Relaxed structures: Pu3Al

In Pu3Al, one Al atom in 8 was replaced by In or Sn. All runs used one cell of 32 atoms, in which the atoms and the lattice relaxed.

In substituting for Al in Pu3Al (P4mm), 1 in 8, spin-polarized, relaxed in PBEsol:
{"group": "I4mm", "cell": {"a": 9.121, "c": 15.276}, "sites": [["Al", "2a", 0, 0, 0.2597], ["Al", "2a", 0, 0, 0.5089], ["Al", "2a", 0, 0, 0.7593], ["Al", "4b", 0, 0.5, 0.009], ["Al", "4b", 0, 0.5, 0.2605], ["In", "2a", 0, 0, 0.0139], ["Pu", "8c", 0.2473, 0.2473, 0.4605], ["Pu", "8c", 0.2493, 0.2493, 0.7131], ["Pu", "8d", 0, 0.2492, 0.3885], ["Pu", "8d", 0, 0.2498, 0.6384], ["Pu", "8d", 0, 0.2529, 0.8865], ["Pu", "8d", 0, 0.2545, 0.1427]]}

Sn substituting for Al in Pu3Al (P4mm), 1 in 8, spin-polarized, relaxed in PBEsol:
{"group": "I4mm", "cell": {"a": 9.116, "c": 15.312}, "sites": [["Al", "2a", 0, 0, 0.2602], ["Al", "2a", 0, 0, 0.5088], ["Al", "2a", 0, 0, 0.7585], ["Al", "4b", 0, 0.5, 0.0088], ["Al", "4b", 0, 0.5, 0.2608], ["Pu", "8c", 0.2472, 0.2472, 0.4609], ["Pu", "8c", 0.2496, 0.2496, 0.7126], ["Pu", "8d", 0, 0.2492, 0.3886], ["Pu", "8d", 0, 0.2497, 0.6382], ["Pu", "8d", 0, 0.2522, 0.8865], ["Pu", "8d", 0, 0.255, 0.1431], ["Sn", "2a", 0, 0, 0.0141]]}
